Relaxed structures: LiPd2Sb

Films of LiPd2Sb with (110) faces were cut to different thicknesses. Each has the bulk's composition, and bare surfaces. The in-plane lattice was held at the bulk's, and all atoms relaxed.

LiPd2Sb (Fm-3m), relaxed in WC (SIESTA):
{"group": "Fm-3m", "cell": {"a": 6.326}, "sites": [["Li", "4a", 0, 0, 0], ["Pd", "8c", 0.25, 0.25, 0.25], ["Sb", "4b", 0, 0, 0.5]]}

The (110) surface of LiPd2Sb (Fm-3m), 4.5 Å film, relaxed in PBE (VASP):
8
Lattice="4.5034 0 0 0 6.3687 0 0 0 15.2517" pbc="T T F"
Li 2.252 3.184 6.236
Sb 2.252 0 6.422
Pd 0 1.437 6.783
Pd 0 4.932 6.783
Pd 2.252 1.747 8.469
Pd 2.252 4.622 8.469
Sb 0 3.184 8.83
Li 0 0 9.016

The (110) surface of LiPd2Sb (Fm-3m), 4.5 Å film, relaxed in WC (SIESTA):
8
Lattice="4.4732 0 0 0 6.3261 0 0 0 15.2517" pbc="T T F"
Li 2.237 3.163 6.21
Sb 2.237 0 6.382
Pd 0 1.426 6.817
Pd 0 4.9 6.817
Pd 2.237 1.737 8.435
Pd 2.237 4.589 8.435
Sb 0 3.163 8.87
Li 0 0 9.042

The (110) surface of LiPd2Sb (Fm-3m), 6.8 Å film, relaxed in PBE (VASP):
12
Lattice="4.5034 0 0 0 6.3687 0 0 0 17.5034" pbc="T T F"
Sb 2.252 0 6.444
Li 2.252 3.184 6.404
Pd 0 1.486 6.71
Pd 0 4.883 6.71
Li 0 0 8.752
Pd 2.252 1.547 8.752
Sb 0 3.184 8.752
Pd 2.252 4.821 8.752
Pd 0 1.486 10.793
Pd 0 4.883 10.793
Sb 2.252 0 11.059
Li 2.252 3.184 11.1

The (110) surface of LiPd2Sb (Fm-3m), 6.8 Å film, relaxed in WC (SIESTA):
12
Lattice="4.4732 0 0 0 6.3261 0 0 0 17.5034" pbc="T T F"
Sb 2.237 0 6.439
Li 2.237 3.163 6.397
Pd 0 1.473 6.729
Pd 0 4.853 6.729
Li 0 0 8.752
Pd 2.237 1.527 8.752
Sb 0 3.163 8.752
Pd 2.237 4.799 8.752
Pd 0 1.473 10.774
Pd 0 4.853 10.774
Sb 2.237 0 11.064
Li 2.237 3.163 11.107

The (110) surface of LiPd2Sb (Fm-3m), 9.0 Å film, relaxed in PBE (VASP):
16
Lattice="4.5034 0 0 0 6.3687 0 0 0 19.7551" pbc="T T F"
Sb 2.252 0 6.353
Li 2.252 3.184 6.403
Pd 0 1.439 6.757
Pd 0 4.929 6.757
Pd 2.252 1.553 8.653
Pd 2.252 4.815 8.653
Sb 0 3.184 8.775
Li 0 0 8.926
Li 2.252 3.184 10.829
Sb 2.252 0 10.98
Pd 0 1.631 11.102
Pd 0 4.738 11.102
Pd 2.252 1.745 12.999
Pd 2.252 4.624 12.999
Li 0 0 13.352
Sb 0 3.184 13.403

The (110) surface of LiPd2Sb (Fm-3m), 9.0 Å film, relaxed in WC (SIESTA):
16
Lattice="4.4732 0 0 0 6.3261 0 0 0 19.7551" pbc="T T F"
Sb 2.237 0 6.331
Li 2.237 3.163 6.387
Pd 0 1.427 6.801
Pd 0 4.899 6.801
Pd 2.237 1.543 8.635
Pd 2.237 4.783 8.635
Sb 0 3.163 8.813
Li 0 0 8.942
Li 2.237 3.163 10.813
Sb 2.237 0 10.942
Pd 0 1.62 11.12
Pd 0 4.706 11.12
Pd 2.237 1.736 12.954
Pd 2.237 4.59 12.954
Li 0 0 13.368
Sb 0 3.163 13.424

The (110) surface of LiPd2Sb (Fm-3m), 11.3 Å film, relaxed in PBE (VASP):
20
Lattice="4.5034 0 0 0 6.3687 0 0 0 22.0068" pbc="T T F"
Sb 2.252 0 6.405
Li 2.252 3.184 6.401
Pd 0 1.446 6.735
Pd 0 4.923 6.735
Pd 2.252 1.567 8.71
Sb 0 3.184 8.721
Pd 2.252 4.801 8.71
Li 0 0 8.886
Sb 2.252 0 11.003
Pd 0 1.64 11.003
Li 2.252 3.184 11.003
Pd 0 4.729 11.003
Li 0 0 13.121
Pd 2.252 1.567 13.296
Sb 0 3.184 13.286
Pd 2.252 4.801 13.296
Pd 0 1.446 15.272
Pd 0 4.923 15.272
Sb 2.252 0 15.601
Li 2.252 3.184 15.605

The (110) surface of LiPd2Sb (Fm-3m), 11.3 Å film, relaxed in WC (SIESTA):
20
Lattice="4.4732 0 0 0 6.3261 0 0 0 22.0068" pbc="T T F"
Sb 2.237 0 6.406
Li 2.237 3.163 6.403
Pd 0 1.434 6.777
Pd 0 4.892 6.777
Pd 2.237 1.551 8.714
Pd 2.237 4.775 8.714
Sb 0 3.163 8.755
Li 0 0 8.897
Sb 2.237 0 11.003
Pd 0 1.617 11.003
Li 2.237 3.163 11.003
Pd 0 4.709 11.003
Li 0 0 13.11
Pd 2.237 1.551 13.293
Sb 0 3.163 13.252
Pd 2.237 4.775 13.293
Pd 0 1.434 15.229
Pd 0 4.892 15.229
Sb 2.237 0 15.601
Li 2.237 3.163 15.604
